Crystal record: MnFeSe2 (P-3m1)

The starting structure is that of FeSe (P6_3/mmc), with half of the Fe replaced by Mn in one ordered arrangement.

Structure relaxed by PBE in the program VASP. Relaxed separately: the machine-learned potential PET-OMat-S.

Computing times, on virtual CPUs of a shared server
Method | k-points | One run
PBE (VASP) | 11×11×7 | 2.4 min on 2 CPUs
PET-OMat-S | n/a | under 1 s on 1 CPU
One run is the wall time to compute the 4-atom cell from scratch, at fixed geometry with those k-points, plus any analysis of its bands, orbitals and charges, which differs between methods.

The density of states is a broadened average over interpolated bands, and can be 20% or more from the value at the Fermi level itself. The orbitals' densities at the program's own Fermi level add up to more than the PBE density of states. Two such values in three are over 10% too low, and some by half. The formation energy's elemental references include antiferromagnetic fcc Mn. The Fermi velocity is from interpolated bands, which at times puts it 10 to 20% too low. Bulk MnFeSe2 was computed with parallel spins. At its relaxed geometry under PBE, the lower of two antiparallel starts ends about 20 meV per magnetic atom higher, and no other order was tried.

The crystal is trigonal (P-3m1). Its primitive cell in POSCAR format:
MnFeSe2
1.0
3.8016 0 0
-1.9008 3.2923 0
0 0 5.306
Mn Fe Se
1 1 2
Direct
0 0 0
0 0 0.5
0.6667 0.3333 0.717
0.3333 0.6667 0.283

At 0 K, PBE in the program GPAW finds no imaginary vibration at the zone centre.

Property | Method and value
Formation energy (eV/atom) | PBE gives −0.220, PET-OMat-S gives −0.241
Spin moment per atom (μB) | PBE gives 1.25
Volume per atom (Å³) | PBE gives 16.60, PET-OMat-S gives 16.19
Bulk modulus (GPa) | PET-OMat-S gives 106
Density of states at E_F (states/eV per atom) | PBE gives 0.42
Highest phonon at Γ (cm⁻¹) | PET-OMat-S gives 223
Mean Fermi velocity (10⁵ m/s) | PBE gives 2.7

It has no band gap in PBE, and the states at the Fermi level are mainly Fe d and Mn d.